Monoclinic ErNbMo2 from first principles

ErNbMo2 was built from ScNbMo2 (P2/m; itself made from TiMo by substitution) by replacing Sc by Zr, then replacing Zr by Er.

PBEsol: plane-wave DFT (our DFT code), gave the structure
r2SCAN: meta-GGA DFT (our DFT code), at the PBEsol geometry

Computing times, on virtual CPUs of a shared Intel Xeon (Granite Rapids) server
Method | k-points | One run
PBEsol (our DFT code) | 13×8×7 | 2.2 min on 4 CPUs
r2SCAN (our DFT code) | 13×8×7 | 2 min on 6 CPUs
One run is the wall time to compute the 4-atom cell from scratch, at fixed geometry with those k-points, plus any analysis of its bands, orbitals and charges, which differs between methods.

A machine-learned potential finds that this structure, once disturbed, distorts and gains at least 21 meV per atom. The density of states is a broadened average over interpolated bands, and can be 20% or more from the value at the Fermi level itself. PBEsol: Without U the 4f levels lie too near the Fermi level. r2SCAN: Without U the 4f levels lie too near the Fermi level. The Fermi velocity is from interpolated bands, which at times puts it 10 to 20% too low. Bulk ErNbMo2 was computed with parallel spins. At its relaxed geometry under PBEsol, the lower of two antiparallel starts ends within 15 meV per magnetic atom, so the true order is left open.

Monoclinic, P2/m (No. 10), with a = 2.811 Å, b = 4.480 Å, c = 5.638 Å, β = 98.3°
Er 1f (0, 1/2, 1/2)
Nb 1e (1/2, 1/2, 0)
Mo 2m (0.265, 0, 0.235)

Property | Method and value
Formation energy (eV/atom) | PBEsol gives 0.275
Spin moment per atom (μB) | PBEsol gives 0.68, r2SCAN gives 0.77
Volume per atom (Å³) | PBEsol gives 17.56
Density of states at E_F (states/eV per atom) | PBEsol gives 1.80, r2SCAN gives 0.89
Mean Fermi velocity (10⁵ m/s) | PBEsol gives 2.2, r2SCAN gives 4.4

It has no band gap in PBEsol, and the states at the Fermi level are mainly Er f and Mo d. All-electron PBEsol in the program FLEUR has no result, as it didn't converge within the allowed steps. The machine-learned potential SevenNet-l3i5 has no result, as it relaxes the crystal to another structure.

In PBEsol it is unstable against its elements.